Relaxed structures: TiNi3GeSi3

Biaxial strain was applied to TiNi3GeSi3 in the (001) plane. Positive strain is tensile. Indices refer to the conventional cell of the ordered crystal (Pm). The atoms and the rest of the lattice relaxed, so that the only stress is the imposed one.

TiNi3GeSi3 (Pm), relaxed in PBE (VASP):
{"group": "Pm", "cell": {"a": 5.688, "b": 3.046, "c": 6.264, "beta": 90.94}, "sites": [["Ge", "1b", 0.3022, 0.5, 0.9566], ["Ni", "1a", 0.9831, 0, 0.8029], ["Ni", "1b", 0.5059, 0.5, 0.3206], ["Ni", "1b", 0.9824, 0.5, 0.1947], ["Si", "1a", 0.1862, 0, 0.4147], ["Si", "1a", 0.6815, 0, 0.0768], ["Si", "1b", 0.8456, 0.5, 0.5452], ["Ti", "1a", 0.5131, 0, 0.6886]]}

TiNi3GeSi3 (Pm), +1.5% biaxial strain in the (001) plane, relaxed in PBE (VASP):
{"group": "Pm", "cell": {"a": 5.773, "b": 3.091, "c": 6.157, "beta": 91.46}, "sites": [["Ge", "1b", 0.3025, 0.5, 0.9521], ["Ni", "1a", 0.9819, 0, 0.8031], ["Ni", "1b", 0.502, 0.5, 0.3227], ["Ni", "1b", 0.9853, 0.5, 0.1908], ["Si", "1a", 0.1832, 0, 0.4158], ["Si", "1a", 0.6827, 0, 0.084], ["Si", "1b", 0.8452, 0.5, 0.5435], ["Ti", "1a", 0.5171, 0, 0.6879]]}

TiNi3GeSi3 (Pm), +3% biaxial strain in the (001) plane, relaxed in PBE (VASP):
{"group": "Pm", "cell": {"a": 5.859, "b": 3.137, "c": 6.034, "beta": 92.46}, "sites": [["Ge", "1b", 0.3017, 0.5, 0.9451], ["Ni", "1a", 0.9806, 0, 0.8006], ["Ni", "1b", 0.4939, 0.5, 0.3256], ["Ni", "1b", 0.9915, 0.5, 0.1856], ["Si", "1a", 0.1798, 0, 0.4186], ["Si", "1a", 0.6865, 0, 0.0967], ["Si", "1b", 0.843, 0.5, 0.538], ["Ti", "1a", 0.5231, 0, 0.6897]]}

TiNi3GeSi3 (Pm), +4.5% biaxial strain in the (001) plane, relaxed in PBE (VASP):
{"group": "Pm", "cell": {"a": 5.9, "b": 3.183, "c": 5.945, "beta": 93.49}, "sites": [["Ge", "1b", 0.9362, 0.5, 0.2988], ["Ni", "1a", 0.7967, 0, 0.9811], ["Ni", "1b", 0.181, 0.5, 0.9976], ["Ni", "1b", 0.328, 0.5, 0.4844], ["Si", "1a", 0.1124, 0, 0.6923], ["Si", "1a", 0.4214, 0, 0.1765], ["Si", "1b", 0.5318, 0.5, 0.8396], ["Ti", "1a", 0.6926, 0, 0.5296]]}

TiNi3GeSi3 (Pm), +4.5% biaxial strain in the (001) plane, other dimensions held, relaxed in PBE (VASP):
{"group": "Pm", "cell": {"a": 5.944, "b": 3.183, "c": 6.265, "beta": 90.97}, "sites": [["Ge", "1b", 0.2982, 0.5, 0.9504], ["Ni", "1a", 0.976, 0, 0.7987], ["Ni", "1b", 0.5089, 0.5, 0.3209], ["Ni", "1b", 0.9871, 0.5, 0.1968], ["Si", "1a", 0.1838, 0, 0.4151], ["Si", "1a", 0.6868, 0, 0.0853], ["Si", "1b", 0.8436, 0.5, 0.5456], ["Ti", "1a", 0.5156, 0, 0.6873]]}
